Relaxed structures: Ti2AgAl3

One point defect at a time was put into Ti2AgAl3: Al-on-Ag antisite; Ti-on-Ag antisite. The perfect cell has 24 atoms. Its lattice was held, and the atoms relaxed.

Ti2AgAl3 (P3m1), relaxed in BEEF-vdW (VASP):
{"group": "P3m1", "cell": {"a": 2.94, "c": 13.628}, "sites": [["Ag", "1c", "2/3", "1/3", 0.6683], ["Al", "1a", 0, 0, 0.8344], ["Al", "1b", "1/3", "2/3", 0.4993], ["Al", "1b", "1/3", "2/3", 0.9997], ["Ti", "1a", 0, 0, 0.331], ["Ti", "1c", "2/3", "1/3", 0.1673]]}

A neutral Al-on-Ag antisite in Ti2AgAl3 (P3m1), 24-atom cell, relaxed in r2SCAN (our DFT code):
{"group": "P3m1", "cell": {"a": 5.846, "c": 13.52}, "sites": [["Ag", "3d", 0.5, 0.0001, 0.6689], ["Al", "1a", 0, 0, 0.6693], ["Al", "1b", "1/3", "2/3", 0.5006], ["Al", "1b", "1/3", "2/3", 0.9984], ["Al", "1c", "2/3", "1/3", 0.8321], ["Al", "3d", 0.1669, 0.3338, 0.8334], ["Al", "3d", 0.3304, 0.1652, 0.5017], ["Al", "3d", 0.3342, 0.1671, 0.998], ["Ti", "1a", 0, 0, 0.1653], ["Ti", "1c", "2/3", "1/3", 0.3321], ["Ti", "3d", 0.165, 0.33, 0.3316], ["Ti", "3d", 0.5004, 0.0008, 0.1671]]}

A neutral Al-on-Ag antisite in Ti2AgAl3 (P3m1), 24-atom cell, relaxed in PBEsol (our DFT code):
{"group": "P3m1", "cell": {"a": 5.819, "c": 13.445}, "sites": [["Ag", "3d", 0.0001, 0.5, 0.6682], ["Al", "1a", 0, 0, 0.6686], ["Al", "1b", "1/3", "2/3", 0.5009], ["Al", "1b", "1/3", "2/3", 0.9997], ["Al", "1c", "2/3", "1/3", 0.8308], ["Al", "3d", 0.1671, 0.3341, 0.833], ["Al", "3d", 0.332, 0.166, 0.5008], ["Al", "3d", 0.3342, 0.1671, 0.9993], ["Ti", "1a", 0, 0, 0.1661], ["Ti", "1c", "2/3", "1/3", 0.3317], ["Ti", "3d", 0.1652, 0.3303, 0.3314], ["Ti", "3d", 0.5005, 0.0011, 0.1679]]}

A neutral Al-on-Ag antisite in Ti2AgAl3 (P3m1), 24-atom cell, relaxed in BEEF-vdW (VASP):
{"group": "P3m1", "cell": {"a": 5.879, "c": 13.628}, "sites": [["Ag", "3d", 0, 0.5, 0.6684], ["Al", "1a", 0, 0, 0.6691], ["Al", "1b", "1/3", "2/3", 0.4981], ["Al", "1b", "1/3", "2/3", 0.9996], ["Al", "1c", "2/3", "1/3", 0.8343], ["Al", "3d", 0.1666, 0.3331, 0.835], ["Al", "3d", 0.3295, 0.1647, 0.4997], ["Al", "3d", 0.3339, 0.1669, 0.9994], ["Ti", "1a", 0, 0, 0.1654], ["Ti", "1c", "2/3", "1/3", 0.3315], ["Ti", "3d", 0.1648, 0.3296, 0.3308], ["Ti", "3d", 0.5006, 0.0012, 0.1673]]}

A neutral Ti-on-Ag antisite in Ti2AgAl3 (P3m1), 24-atom cell, relaxed in r2SCAN (our DFT code):
{"group": "P3m1", "cell": {"a": 5.846, "c": 13.52}, "sites": [["Ag", "3d", 0.5009, 0.0017, 0.6705], ["Al", "1b", "1/3", "2/3", 0.5083], ["Al", "1b", "1/3", "2/3", 0.9934], ["Al", "1c", "2/3", "1/3", 0.8313], ["Al", "3d", 0.1606, 0.3212, 0.8301], ["Al", "3d", 0.3305, 0.1652, 0.9986], ["Al", "3d", 0.3437, 0.1719, 0.5021], ["Ti", "1a", 0, 0, 0.1694], ["Ti", "1a", 0, 0, 0.6621], ["Ti", "1c", "2/3", "1/3", 0.3333], ["Ti", "3d", 0.0015, 0.5007, 0.1671], ["Ti", "3d", 0.1685, 0.337, 0.3324]]}

A neutral Ti-on-Ag antisite in Ti2AgAl3 (P3m1), 24-atom cell, relaxed in PBEsol (our DFT code):
{"group": "P3m1", "cell": {"a": 5.819, "c": 13.445}, "sites": [["Ag", "3d", 0.501, 0.0019, 0.6696], ["Al", "1b", "1/3", "2/3", 0.5083], ["Al", "1b", "1/3", "2/3", 0.9944], ["Al", "1c", "2/3", "1/3", 0.8302], ["Al", "3d", 0.1612, 0.3224, 0.8291], ["Al", "3d", 0.33, 0.165, 0.9998], ["Al", "3d", 0.3429, 0.1715, 0.5019], ["Ti", "1a", 0, 0, 0.1704], ["Ti", "1a", 0, 0, 0.6618], ["Ti", "1c", "2/3", "1/3", 0.3333], ["Ti", "3d", 0.0018, 0.5009, 0.1678], ["Ti", "3d", 0.1687, 0.3374, 0.3322]]}

A neutral Ti-on-Ag antisite in Ti2AgAl3 (P3m1), 24-atom cell, relaxed in BEEF-vdW (VASP):
{"group": "P3m1", "cell": {"a": 5.879, "c": 13.628}, "sites": [["Ag", "3d", 0.5008, 0.0015, 0.67], ["Al", "1b", "1/3", "2/3", 0.5051], ["Al", "1b", "1/3", "2/3", 0.994], ["Al", "1c", "2/3", "1/3", 0.8339], ["Al", "3d", 0.1602, 0.3204, 0.8316], ["Al", "3d", 0.3297, 0.1649, 0.9998], ["Al", "3d", 0.3406, 0.1703, 0.5008], ["Ti", "1a", 0, 0, 0.1694], ["Ti", "1a", 0, 0, 0.6625], ["Ti", "1c", "2/3", "1/3", 0.3333], ["Ti", "3d", 0.0014, 0.5007, 0.1671], ["Ti", "3d", 0.1683, 0.3365, 0.3314]]}
